Relaxed structures: Sr2CuN2O8

In Sr2CuN2O8, every Cu atom was replaced by Mn, Co or Zn. Each began in the structure of Sr2CuN2O8, and the atoms and the lattice relaxed within its symmetry.

Sr2CuN2O8 (C2/m), spin-polarized, relaxed in HSE06 (VASP):
{"group": "C2/m", "cell": {"a": 11.427, "b": 4.805, "c": 6.3, "beta": 103.43}, "sites": [["Cu", "2a", 0, 0, 0], ["N", "4i", 0.1371, 0.5, 0.2057], ["O", "4i", 0.053, 0.5, 0.3191], ["O", "4i", 0.2497, 0.5, 0.3412], ["O", "8j", 0.1314, 0.2659, 0.072], ["Sr", "4i", 0.1762, 0.5, 0.7168]]}

Sr2MnN2O8 (C2/m), spin-polarized, relaxed in PBEsol (Quantum ESPRESSO) (doubtful: two programs disagree under PBEsol):
{"group": "C2/m", "cell": {"a": 11.397, "b": 4.932, "c": 6.232, "beta": 102.73}, "sites": [["Mn", "2a", 0, 0, 0], ["N", "4i", 0.1441, 0.5, 0.2127], ["O", "4i", 0.0568, 0.5, 0.3241], ["O", "4i", 0.2438, 0, 0.6494], ["O", "8j", 0.1376, 0.27, 0.0754], ["Sr", "4i", 0.1774, 0.5, 0.7194]]}

Sr2MnN2O8 (C2/m), spin-polarized, relaxed in r2SCAN (VASP) (doubtful: two programs disagree under PBEsol):
{"group": "C2/m", "cell": {"a": 11.483, "b": 4.954, "c": 6.277, "beta": 102.82}, "sites": [["Mn", "2a", 0, 0, 0], ["N", "4i", 0.1444, 0.5, 0.2107], ["O", "4i", 0.0568, 0.5, 0.322], ["O", "4i", 0.2439, 0, 0.65], ["O", "8j", 0.138, 0.2711, 0.0758], ["Sr", "4i", 0.1768, 0.5, 0.7177]]}

Sr2CoN2O8 (C2/m), spin-polarized, relaxed in PBEsol (Quantum ESPRESSO) (doubtful):
{"group": "C2/m", "cell": {"a": 11.285, "b": 4.763, "c": 6.253, "beta": 103.95}, "sites": [["Co", "2a", 0, 0, 0], ["N", "4i", 0.133, 0.5, 0.2134], ["O", "4i", 0.0508, 0.5, 0.3241], ["O", "4i", 0.2481, 0.5, 0.3396], ["O", "8j", 0.1266, 0.255, 0.0643], ["Sr", "4i", 0.1774, 0.5, 0.7256]]}

Sr2ZnN2O8 (C2/m), relaxed in PBEsol (Quantum ESPRESSO) (doubtful: two programs disagree under PBEsol):
{"group": "C2/m", "cell": {"a": 11.411, "b": 4.856, "c": 6.224, "beta": 103.28}, "sites": [["N", "4i", 0.1407, 0.5, 0.2095], ["O", "4i", 0.0546, 0.5, 0.3204], ["O", "4i", 0.2466, 0, 0.6521], ["O", "8j", 0.1357, 0.2655, 0.0716], ["Sr", "4i", 0.1776, 0.5, 0.7193], ["Zn", "2a", 0, 0, 0]]}

Sr2ZnN2O8 (C2/m), relaxed in r2SCAN (VASP) (doubtful: two programs disagree under PBEsol):
{"group": "C2/m", "cell": {"a": 11.469, "b": 4.872, "c": 6.272, "beta": 103.34}, "sites": [["N", "4i", 0.1404, 0.5, 0.2078], ["O", "4i", 0.0544, 0.5, 0.3193], ["O", "4i", 0.2469, 0, 0.6535], ["O", "8j", 0.1349, 0.266, 0.0719], ["Sr", "4i", 0.177, 0.5, 0.7182], ["Zn", "2a", 0, 0, 0]]}
